Crystal record: Y3Cu2In3 (P-62m)

The starting structure is a calculated one from the Alexandria database (agm002266931).

The geometry is from r2SCAN (our DFT code, 500 eV cutoff) under symmetry constraints. Single-point runs followed with the hybrid HSE06 (our DFT code). Values from PBEsol (our DFT code) and the machine-learned potential PET-OMat-S follow a separate relaxation.

Computing times, on virtual CPUs of a shared AMD EPYC server
Method | k-points | One run
r2SCAN (our DFT code) | 6×6×10 | 1.7 min on 1 CPU
r2SCAN (GPAW) | 6×6×10 | not given
PBEsol (our DFT code) | 6×6×10 | 57 s on 1 CPU
OFR2 (VASP) | 6×6×10 | not given
r2SCAN (our DFT code, second run) | 6×6×10 | 44 s on 1 CPU
HSE06 (our DFT code) | 6×6×10 | 95 s on 8 CPUs
HSE03 (our DFT code) | 6×6×10 | 77 s on 8 CPUs
PET-OMat-S | n/a | under 1 s on 1 CPU
One run is the wall time to compute the 8-atom cell from scratch, at fixed geometry with those k-points, plus any analysis of its bands, orbitals and charges, which differs between methods.

HSE06 tends to make a metal's bands too wide and its moments too large, so a GGA is often nearer to measurement. The density of states is a broadened average over interpolated bands, and can be 20% or more from the value at the Fermi level itself.

Property | r2SCAN | HSE06 | PBEsol | PET-OMat-S
Formation energy (eV/atom) | −0.497 | n/a | −0.445 | −0.425
Volume per atom (Å³) | 22.91 | n/a | 22.14 | 23.13
Bulk modulus (GPa) | n/a | n/a | 74 | 63
Density of states at E_F (states/eV per atom) | 0.54 | 0.46 | 0.59 | n/a
Shear modulus (GPa) | n/a | n/a | 36 | 27
Debye temperature from elasticity (K) | n/a | n/a | 269 | 235
Highest phonon at Γ (cm⁻¹) | n/a | n/a | 169 | 153

It has no band gap in r2SCAN. It has none in HSE06 or HSE03 either.

At 0 K, PBEsol finds no imaginary vibration at the zone centre, though PET-OMat-S finds a vibration that is very soft or unstable.

The crystal is hexagonal (P-62m). Its primitive cell in POSCAR format:
Y3Cu2In3
1.0
7.4596 0 0
-3.7298 6.4602 0
0 0 3.803
Cu Y In
2 3 3
Direct
0.6667 0.3333 0.5
0.3333 0.6667 0.5
0 0.5898 0
0.5898 0 0
0.4102 0.4102 0
0 0.2425 0.5
0.2425 0 0.5
0.7575 0.7575 0.5